Relaxed structures: B2CTe

A second layer was laid on a sheet of B2CTe, in different stackings. The atoms and the in-plane lattice relaxed, and the threefold axis kept the layers from sliding.

A sheet of B2CTe, relaxed in rev-vdW-DF2 (VASP):
4
Lattice="3.0676 0 0 -1.5338 2.6567 0 0 0 16.1215" pbc="T T F"
B 1.534 0.886 6.515
C 0 1.771 6.657
B 0 1.771 8.248
Te 1.534 0.886 9.631

A sheet of B2CTe, two layers, parallel, B over B, relaxed in rev-vdW-DF2 (VASP):
8
Lattice="3.0713 0 0 -1.5356 2.6598 0 0 0 22.3209" pbc="T T F"
B 0 1.773 6.559
C 0 0 6.697
B 0 0 8.289
Te 0 1.773 9.666
B 0 0 12.589
C 1.536 0.887 12.772
B 1.536 0.887 14.358
Te 0 0 15.735

A sheet of B2CTe, two layers, parallel, B over Te, relaxed in rev-vdW-DF2 (VASP):
8
Lattice="3.0688 0 0 -1.5344 2.6577 0 0 0 23.0209" pbc="T T F"
B 0 1.772 6.817
C 0 0 6.957
B 0 0 8.548
Te 0 1.772 9.932
B 0 1.772 13.041
C 0 0 13.2
B 0 0 14.794
Te 0 1.772 16.176

A sheet of B2CTe, two layers, turned 180°, B over B, relaxed in rev-vdW-DF2 (VASP):
8
Lattice="3.0697 0 0 -1.5349 2.6585 0 0 0 23.0209" pbc="T T F"
B 0 1.772 6.778
C 0 0 6.916
B 0 0 8.508
Te 0 1.772 9.888
B 0 0 13.077
C 0 1.772 13.249
B 0 1.772 14.836
Te 0 0 16.214

A sheet of B2CTe, two layers, turned 180°, B over Te, relaxed in rev-vdW-DF2 (VASP):
8
Lattice="3.0689 0 0 -1.5345 2.6578 0 0 0 23.0209" pbc="T T F"
B 0 1.772 6.826
C 0 0 6.965
B 0 0 8.555
Te 0 1.772 9.938
B 0 1.772 13.03
C 1.534 0.886 13.199
B 1.534 0.886 14.785
Te 0 1.772 16.166
